Orthorhombic OsPtO4 from first principles

The starting structure is that of OsO2 (P4_2/mnm), with half of the Os replaced by Pt in one ordered arrangement.

Method
Structure relaxed by PBE in the program VASP. Relaxed separately: the machine-learned potential MACE-MPA-0.

Computing times, on virtual CPUs of a shared server
Method | k-points | One run
PBE (VASP) | 9×9×12 | 2.7 min on 1 CPU
MACE-MPA-0 | n/a | under 1 s on 1 CPU
One run is the wall time to compute the 6-atom cell from scratch, at fixed geometry with those k-points, plus any analysis of its bands, orbitals and charges, which differs between methods.

The density of states is a broadened average over interpolated bands, and can be 20% or more from the value at the Fermi level itself. PBE: This metal's shear constants change too much with the k-mesh or smearing to give.

Structure
The crystal is orthorhombic (Cmmm). Its primitive cell in fractional coordinates:
a, b, c = 4.552, 4.552, 3.247 Å; α, β, γ = 90°, 90°, 89.92°
O 0.7007 0.2993 0
O 0.1863 0.1863 0.5
O 0.8137 0.8137 0.5
O 0.2993 0.7007 0
Os 0 0 0
Pt 0.5 0.5 0.5

Stability
At 0 K, PBE finds no imaginary vibration at the zone centre, though local-orbital RPBE in the program SIESTA finds a vibration that is very soft or unstable.

Properties
Property | PBE | MACE-MPA-0
Formation energy (eV/atom) | −0.717 | −0.877
Volume per atom (Å³) | 11.21 | 11.17
Bulk modulus (GPa) | 240 | 194
Density of states at E_F (states/eV per atom) | 0.53 | n/a
Highest phonon at Γ (cm⁻¹) | 710 | 583

It has no band gap in PBE, and the states at the Fermi level are mainly Os d, O p and Pt d.